Relaxed structures: TaTiN2

Biaxial strain was applied to TaTiN2 in the (0001) plane. Positive strain is tensile. The atoms and the rest of the lattice relaxed, so that the only stress is the imposed one.

TaTiN2 (P-6), -1.5% biaxial strain in the (0001) plane, relaxed in PBEsol (VASP):
{"group": "P-6", "cell": {"a": 5.035, "c": 5.711}, "sites": [["N", "6l", 0.0647, 0.332, 0.2478], ["Ta", "1d", "1/3", "2/3", 0.5], ["Ta", "2i", "2/3", "1/3", 0.2503], ["Ti", "1a", 0, 0, 0], ["Ti", "1b", 0, 0, 0.5], ["Ti", "1c", "1/3", "2/3", 0]]}

TaTiN2 (P-6), -0.75% biaxial strain in the (0001) plane, relaxed in PBEsol (VASP):
{"group": "P-6", "cell": {"a": 5.074, "c": 5.692}, "sites": [["N", "6l", 0.0632, 0.3322, 0.2481], ["Ta", "1d", "1/3", "2/3", 0.5], ["Ta", "2i", "2/3", "1/3", 0.2504], ["Ti", "1a", 0, 0, 0], ["Ti", "1b", 0, 0, 0.5], ["Ti", "1c", "1/3", "2/3", 0]]}

TaTiN2 (P-6), +0.75% biaxial strain in the (0001) plane, relaxed in PBEsol (VASP):
{"group": "P-6", "cell": {"a": 5.15, "c": 5.655}, "sites": [["N", "6l", 0.0604, 0.3327, 0.2485], ["Ta", "1d", "1/3", "2/3", 0.5], ["Ta", "2i", "2/3", "1/3", 0.2506], ["Ti", "1a", 0, 0, 0], ["Ti", "1b", 0, 0, 0.5], ["Ti", "1c", "1/3", "2/3", 0]]}

TaTiN2 (P-6), +1.5% biaxial strain in the (0001) plane, relaxed in PBEsol (VASP):
{"group": "P-6", "cell": {"a": 5.189, "c": 5.637}, "sites": [["N", "6l", 0.0591, 0.3329, 0.2487], ["Ta", "1d", "1/3", "2/3", 0.5], ["Ta", "2i", "2/3", "1/3", 0.2506], ["Ti", "1a", 0, 0, 0], ["Ti", "1b", 0, 0, 0.5], ["Ti", "1c", "1/3", "2/3", 0]]}

TaTiN2 (P-6), +1.5% biaxial strain in the (0001) plane, other dimensions held, relaxed in PBEsol (VASP):
{"group": "P-6", "cell": {"a": 5.189, "c": 5.674}, "sites": [["N", "6l", 0.0591, 0.3331, 0.2489], ["Ta", "1d", "1/3", "2/3", 0.5], ["Ta", "2i", "2/3", "1/3", 0.2507], ["Ti", "1a", 0, 0, 0], ["Ti", "1b", 0, 0, 0.5], ["Ti", "1c", "1/3", "2/3", 0]]}
